Magnetic moments of ErNi9Ge2 (I41/amd)

The starting structure is that of PrNi9Si2 (I41/amd), with Pr replaced by Er, and Si replaced by Ge.

Method
VASP relaxed the atoms and the lattice in PBE, with PBE PAW potentials (Ni_pv, Ge_d, Er_3), a 520 eV cutoff, Gaussian smearing of 0.1 eV and 5×5×5 k-points along the computed cell's own vectors. The spins are collinear and spin–orbit coupling is left out, so no moment has an orbital part. An atom's moment is the part within a sphere round it, so the atoms' moments needn't add up to the cell's.

Computing times, on virtual CPUs of a shared Intel Xeon server
Method | k-points | Work | Runs | Total CPU time
PBE (VASP) | 5×5×5 | 1 cell of 24 atoms, relaxed | 2 | 3.2 h
A total includes any relaxation, mostly from another method's geometry, and further runs for band edges, spin states, other properties or references, whose cells and meshes can differ.

The 4f electrons of Er are frozen in the core, as in Er³⁺, so no computed moment includes theirs. By Hund's rules the free ion has 9 μB, from spin and orbit together, and a crystal's field can lower that. The PBE formation energy is against the pure elements, each relaxed by the same method, and has no fitted corrections. In a test on known compounds, such values lay typically 0.05 eV per atom from measured enthalpies, and over 0.18 in one case of ten. It doesn't show whether the crystal is stable against other compounds.

Results
Property | Method and value
Net spin moment of the 24-atom cell, without the 4f electrons of Er | PBE gives 0.00 μB
Formation energy | PBE gives −0.339 eV/atom
Volume | PBE gives 12.63 Å³ per atom

In PBE the state given has no atom with a moment of 0.1 μB or more, and no gap or one of under 0.1 eV. Its spins started with sizes of 1.5 μB on Ni. The crystal was relaxed from a start with parallel spins. No antiparallel start was tried, and one might keep its moments. The relaxation kept the symmetry of the atoms and their starting spins. Any distortions of under 0.02 Å were then averaged out.

Structure
The crystal is tetragonal, I41/amd (No. 141, origin choice 1), with a = 9.853 Å, c = 6.246 Å. These and the sites are of the conventional cell, and the computed one has 24 atoms.

Element | Site | Position | Spin moment in PBE, without the 4f electrons of Er (μB)
Ni | 4a | 0, 0, 0 | 0.00
Ni | 32i | 0.2054, 0.1234, 0.1943 | 0.00
Ge | 8c | 0, 1/4, 0.1250 | 0.00
Er | 4b | 0, 0, 1/2 | 0.00